Relaxed structures: TiSe2

In TiSe2, one Se atom in 18 was replaced by S or As. All runs used one cell of 27 atoms, in which the atoms and the lattice relaxed.

S substituting for Se in TiSe2 (P-3m1), 1 in 18, relaxed in rev-vdW-DF2 (VASP):
{"group": "R3m", "cell": {"a": 10.536, "c": 17.931}, "sites": [["S", "3a", 0, 0, 0.0342], ["Se", "3a", 0, 0, 0.3576], ["Se", "3a", 0, 0, 0.6907], ["Se", "9b", 0.1102, 0.5551, 0.8646], ["Se", "9b", 0.1107, 0.5554, 0.5305], ["Se", "9b", 0.111, 0.5555, 0.1969], ["Se", "18c", 0.0013, 0.3341, 0.6911], ["Ti", "9b", 0.2186, 0.1093, 0.1102], ["Ti", "9b", 0.2219, 0.4438, 0.1105], ["Ti", "9b", 0.222, 0.111, 0.7775]]}

As substituting for Se in TiSe2 (P-3m1), 1 in 18, relaxed in r2SCAN+D3(BJ) (VASP):
{"group": "R3m", "cell": {"a": 10.613, "c": 17.856}, "sites": [["As", "3a", 0, 0, 0.6915], ["Se", "3a", 0, 0, 0.0261], ["Se", "3a", 0, 0, 0.3598], ["Se", "9b", 0.1104, 0.5552, 0.5296], ["Se", "9b", 0.1107, 0.2214, 0.5299], ["Se", "9b", 0.1111, 0.2222, 0.1961], ["Se", "18c", 0.0005, 0.3335, 0.6928], ["Ti", "9b", 0.219, 0.1095, 0.7772], ["Ti", "9b", 0.222, 0.111, 0.4449], ["Ti", "9b", 0.2221, 0.4442, 0.7776]]}

As substituting for Se in TiSe2 (P-3m1), 1 in 18, relaxed in rev-vdW-DF2 (VASP):
{"group": "R3m", "cell": {"a": 10.548, "c": 17.849}, "sites": [["As", "3a", 0, 0, 0.6893], ["Se", "3a", 0, 0, 0.0244], ["Se", "3a", 0, 0, 0.3579], ["Se", "9b", 0.1105, 0.5552, 0.5313], ["Se", "9b", 0.1105, 0.2211, 0.5316], ["Se", "9b", 0.1109, 0.5555, 0.8645], ["Se", "18c", 0.0002, 0.3341, 0.3577], ["Ti", "9b", 0.2202, 0.1101, 0.7777], ["Ti", "9b", 0.2222, 0.4444, 0.1111], ["Ti", "9b", 0.2222, 0.4444, 0.7778]]}
